Relaxed structures: CuV2O6

In CuV2O6, a fraction x of the V atoms was replaced by Ta. Every composition used one cell of 9 atoms with 2 of these sites, and the atoms and the lattice relaxed.

CuV2O6 (P-1), spin-polarized, relaxed in PBEsol (VASP):
{"group": "P-1", "cell": {"a": 3.589, "b": 4.956, "c": 6.727, "alpha": 79.47, "beta": 86.2, "gamma": 74.52}, "sites": [["Cu", "1a", 0, 0, 0], ["O", "2i", 0.0888, 0.846, 0.7604], ["O", "2i", 0.2658, 0.4925, 0.3939], ["O", "2i", 0.2816, 0.2724, 0.8845], ["V", "2i", 0.217, 0.5331, 0.6838]]}
